Computed properties of Sc3CuAl3Si2 (P-62m)

Sc3CuAl3Si2 was derived from Sc3NiAl3Si2 (P-62m) by replacing Ni by Cu.

Structure relaxed by r2SCAN in our DFT code. Also run on that structure: the hybrid HSE06 (our DFT code). Relaxed separately: PBEsol (our DFT code).

Computing times, on virtual CPUs of a shared AMD EPYC server
Method | k-points | One run
r2SCAN (our DFT code) | 6×6×8 | 56 s on 1 CPU
PBEsol (our DFT code) | 6×6×8 | 37 s on 1 CPU
rSCAN (GPAW) | 6×6×8 | not given
HSE06 (our DFT code) | 6×6×8 | 69 s on 6 CPUs
One run is the wall time to compute the 9-atom cell from scratch, at fixed geometry with those k-points, plus any analysis of its bands, orbitals and charges, which differs between methods.

The resistivity is only the part that phonons cause in a perfect, ordered crystal, by the Boltzmann equation with harmonic phonons and no thermal expansion. In tests, half of 74 compounds measured 1.1 to 2 times r2SCAN's value, or 1.2 to 2.1 times PBEsol's, in part from their defects. A quarter measured more, carbides often several times as much, and a few about a third less than was computed. The mean over directions is the inverse of the mean conductivity, and is near a polycrystal's value. HSE06 tends to make a metal's bands too wide and its moments too large, so a GGA is often nearer to measurement. The density of states is a broadened average over interpolated bands, and can be 20% or more from the value at the Fermi level itself.

The crystal is hexagonal (P-62m). Its primitive cell in POSCAR format:
Sc3CuAl3Si2
1.0
6.6326 0 0
-3.3163 5.744 0
0 0 3.9504
Al Si Sc Cu
3 2 3 1
Direct
0 0.2411 0.5
0.2411 0 0.5
0.7589 0.7589 0.5
0.6667 0.3333 0.5
0.3333 0.6667 0.5
0 0.5911 0
0.5911 0 0
0.4089 0.4089 0
0 0 0

Property | Method and value
Formation energy (eV/atom) | r2SCAN gives −0.676, PBEsol gives −0.669
Volume per atom (Å³) | r2SCAN gives 16.72, PBEsol gives 16.44
Resistivity from phonons at 300 K (mean over directions), in μΩ cm | r2SCAN gives 29.6, PBEsol gives 30.9
Bulk modulus (GPa) | PBEsol gives 107
Density of states at E_F (states/eV per atom) | r2SCAN gives 0.48, HSE06 gives 0.38, PBEsol gives 0.52
Shear modulus (GPa) | PBEsol gives 73

It has no band gap in r2SCAN. It has none in HSE06 either.

At 0 K, r2SCAN finds no imaginary vibration in a supercell of 108 atoms.